Relaxed structures: CoCu7

In CoCu7, one Co atom in 4 was replaced by Mn or Zn. All runs used one cell of 32 atoms, in which the atoms and the lattice relaxed.

CoCu7 (P4/mmm), spin-polarized, relaxed in PBEsol:
{"group": "P4/mmm", "cell": {"a": 3.562, "c": 7.071}, "sites": [["Co", "1b", 0, 0, 0.5], ["Cu", "1a", 0, 0, 0], ["Cu", "1c", 0.5, 0.5, 0], ["Cu", "1d", 0.5, 0.5, 0.5], ["Cu", "4i", 0, 0.5, 0.2524]]}

Mn substituting for Co in CoCu7 (P4/mmm), 1 in 4, spin-polarized, relaxed in PBEsol:
{"group": "I4/mmm", "cell": {"a": 7.138, "c": 14.197}, "sites": [["Co", "2b", 0, 0, 0.5], ["Co", "4c", 0, 0.5, 0], ["Cu", "4d", 0, 0.5, 0.25], ["Cu", "4e", 0, 0, 0.249], ["Cu", "8f", 0.25, 0.25, 0.25], ["Cu", "8h", 0.2478, 0.2478, 0.5], ["Cu", "16n", 0, 0.2488, 0.3759], ["Cu", "16n", 0, 0.2532, 0.1248], ["Mn", "2a", 0, 0, 0]]}

Zn substituting for Co in CoCu7 (P4/mmm), 1 in 4, spin-polarized, relaxed in PBEsol:
{"group": "I4/mmm", "cell": {"a": 7.137, "c": 14.174}, "sites": [["Co", "2b", 0, 0, 0.5], ["Co", "4c", 0, 0.5, 0], ["Cu", "4d", 0, 0.5, 0.25], ["Cu", "4e", 0, 0, 0.2495], ["Cu", "8f", 0.25, 0.25, 0.25], ["Cu", "8h", 0.2475, 0.2475, 0.5], ["Cu", "16n", 0, 0.2493, 0.3758], ["Cu", "16n", 0, 0.2526, 0.1248], ["Zn", "2a", 0, 0, 0]]}
